CoAg (Cmmm)

The starting structure is that of Pd (Im-3m), with Pd replaced by equal parts of Co and Ag in one ordered arrangement.

How was it computed?
PBE: plane-wave DFT (Quantum ESPRESSO), gave the structure
PET-OMat-S: machine-learned potential, relaxed for itself
r2SCAN: meta-GGA DFT (VASP), at the PBE geometry

Computing times, on virtual CPUs of a shared server
Method | k-points | One run
PBE (Quantum ESPRESSO) | 17×17×9 | 67 s on 8 CPUs
r2SCAN (VASP) | 17×17×9 | not given
PET-OMat-S | n/a | under 1 s on 1 CPU
One run is the wall time to compute the 2-atom cell from scratch, at fixed geometry with those k-points, plus any analysis of its bands, orbitals and charges, which differs between methods.

A machine-learned potential finds that this structure, once disturbed, distorts and gains at least 138 meV per atom. The density of states is a broadened average over interpolated bands, and can be 20% or more from the value at the Fermi level itself. The Fermi velocity is from interpolated bands, which at times puts it 10 to 20% too low. Bulk CoAg was computed with parallel spins. At its relaxed geometry under PBE, the lower of two antiparallel starts ends about 25 meV per magnetic atom higher, and no other order was tried.

Where are the atoms?
data_CoAg
_symmetry_space_group_name_H-M 'Cmmm'
_symmetry_Int_Tables_number 65
_cell_length_a 2.815
_cell_length_b 4.524
_cell_length_c 4.631
_cell_angle_alpha 90
_cell_angle_beta 90
_cell_angle_gamma 90
loop_
_atom_site_label
_atom_site_fract_x
_atom_site_fract_y
_atom_site_fract_z
Co1 0 0.5 0.5
Ag1 0 0 0

What is known of its stability?
At 0 K, PET-OMat-S finds it unstable against strain. In PBE another structure, of space group R-3m, lies 49 meV/atom lower.

What does the calculation predict?
Formation energy (eV/atom): PBE gives 0.497, PET-OMat-S gives 0.472
Spin moment per atom (μB): PBE gives 0.90, r2SCAN gives 0.98
Volume per atom (Å³): PBE gives 14.74, PET-OMat-S gives 14.69
Density of states at E_F (states/eV per atom): PBE gives 1.10, r2SCAN gives 0.61
Mean Fermi velocity (10⁵ m/s): PBE gives 3.2, r2SCAN gives 4.7

It has no band gap in PBE, and the states at the Fermi level are mainly Co d.